Relaxed structures: Ga8Te4Se3S

In Ga8Te4Se3S, every Ga atom was replaced by Al or In. Each began in the structure of Ga8Te4Se3S, and the atoms and the lattice relaxed within its symmetry.

Al8Te4Se3S (P3m1), relaxed in PBE+D3(BJ) (VASP):
{"group": "P3m1", "cell": {"a": 3.88, "c": 33.097}, "sites": [["Al", "1a", 0, 0, 0.0428], ["Al", "1a", 0, 0, 0.4502], ["Al", "1a", 0, 0, 0.5273], ["Al", "1a", 0, 0, 0.9659], ["Al", "1b", "1/3", "2/3", 0.2105], ["Al", "1b", "1/3", "2/3", 0.2878], ["Al", "1c", "2/3", "1/3", 0.7139], ["Al", "1c", "2/3", "1/3", 0.791], ["S", "1a", 0, 0, 0.1834], ["Se", "1a", 0, 0, 0.321], ["Se", "1a", 0, 0, 0.8243], ["Se", "1c", "2/3", "1/3", 0.417], ["Te", "1a", 0, 0, 0.6722], ["Te", "1b", "1/3", "2/3", 0.0845], ["Te", "1b", "1/3", "2/3", 0.9242], ["Te", "1c", "2/3", "1/3", 0.569]]}

In8Te4Se3S (P3m1), relaxed in PBE+D3(BJ) (VASP):
{"group": "P3m1", "cell": {"a": 4.174, "c": 33.772}, "sites": [["In", "1a", 0, 0, 0.0448], ["In", "1a", 0, 0, 0.447], ["In", "1a", 0, 0, 0.5297], ["In", "1a", 0, 0, 0.9626], ["In", "1b", "1/3", "2/3", 0.2081], ["In", "1b", "1/3", "2/3", 0.2913], ["In", "1c", "2/3", "1/3", 0.7117], ["In", "1c", "2/3", "1/3", 0.7943], ["S", "1a", 0, 0, 0.1784], ["Se", "1a", 0, 0, 0.3269], ["Se", "1a", 0, 0, 0.8301], ["Se", "1c", "2/3", "1/3", 0.4115], ["Te", "1a", 0, 0, 0.6678], ["Te", "1b", "1/3", "2/3", 0.0884], ["Te", "1b", "1/3", "2/3", 0.9188], ["Te", "1c", "2/3", "1/3", 0.5736]]}

Al8Te4Se3S (P3m1), held on the lattice of Ga8Te4Se3S, relaxed in r2SCAN+D3(BJ) (VASP):
{"group": "P3m1", "cell": {"a": 3.9, "c": 32.715}, "sites": [["Al", "1a", 0, 0, 0.0437], ["Al", "1a", 0, 0, 0.4486], ["Al", "1a", 0, 0, 0.5265], ["Al", "1a", 0, 0, 0.9659], ["Al", "1b", "1/3", "2/3", 0.2104], ["Al", "1b", "1/3", "2/3", 0.2885], ["Al", "1c", "2/3", "1/3", 0.714], ["Al", "1c", "2/3", "1/3", 0.7919], ["S", "1a", 0, 0, 0.1843], ["Se", "1a", 0, 0, 0.3207], ["Se", "1a", 0, 0, 0.8242], ["Se", "1c", "2/3", "1/3", 0.4164], ["Te", "1a", 0, 0, 0.673], ["Te", "1b", "1/3", "2/3", 0.0846], ["Te", "1b", "1/3", "2/3", 0.9249], ["Te", "1c", "2/3", "1/3", 0.5675]]}

Al8Te4Se3S (P3m1), held on the lattice of Ga8Te4Se3S, relaxed in PBE+D3(BJ) (VASP):
{"group": "P3m1", "cell": {"a": 3.915, "c": 32.205}, "sites": [["Al", "1a", 0, 0, 0.0442], ["Al", "1a", 0, 0, 0.4485], ["Al", "1a", 0, 0, 0.5274], ["Al", "1a", 0, 0, 0.9654], ["Al", "1b", "1/3", "2/3", 0.2095], ["Al", "1b", "1/3", "2/3", 0.2885], ["Al", "1c", "2/3", "1/3", 0.7134], ["Al", "1c", "2/3", "1/3", 0.7923], ["S", "1a", 0, 0, 0.1827], ["Se", "1a", 0, 0, 0.3219], ["Se", "1a", 0, 0, 0.8257], ["Se", "1c", "2/3", "1/3", 0.4152], ["Te", "1a", 0, 0, 0.6713], ["Te", "1b", "1/3", "2/3", 0.0861], ["Te", "1b", "1/3", "2/3", 0.9234], ["Te", "1c", "2/3", "1/3", 0.5695]]}
